Be4PdZn (F-43m)

Be4PdZn was modelled from Be4CuZn (F-43m; itself made from Be2Cu by substitution) by replacing Cu by Pd.

VASP relaxed the cell in PBE, with PBE PAW potentials (Be, Zn, Pd), a 500 eV cutoff, Gaussian smearing of 0.1 eV. A copy was also relaxed with the machine-learned potential PET-OMat-S.

Computing times, on virtual CPUs of a shared server
Method | k-points | One run
PBE (VASP) | 10×10×10 | 26 s on 1 CPU
PET-OMat-S | n/a | under 1 s on 1 CPU
One run is the wall time to compute the 6-atom cell from scratch, at fixed geometry with those k-points, plus any analysis of its bands, orbitals and charges, which differs between methods.

The density of states is a broadened average over interpolated bands, and can be 20% or more from the value at the Fermi level itself.

The crystal is cubic (F-43m). Its primitive cell in JSON:
{"lattice_angstrom": [[0.0, 3.0932, 3.0932], [3.0932, 0.0, 3.0932], [3.0932, 3.0932, 0.0]], "species": ["Be", "Be", "Be", "Be", "Pd", "Zn"], "fractional": [[0.3768, 0.8744, 0.8744], [0.8744, 0.8744, 0.8744], [0.8744, 0.8744, 0.3768], [0.8744, 0.3768, 0.8744], [0.5, 0.5, 0.5], [0.25, 0.25, 0.25]]}

Method | Formation energy (eV/atom) | Volume per atom (Å³) | Bulk modulus (GPa) | Density of states at E_F (states/eV per atom)
PBE | −0.301 | 9.86 | n/a | 0.17
PET-OMat-S | −0.329 | 9.83 | 142 | n/a

It has no band gap in PBE, and the states at the Fermi level are mainly Be p and Pd d.

At 0 K, PET-OMat-S finds no imaginary vibration in a supercell of 48 atoms.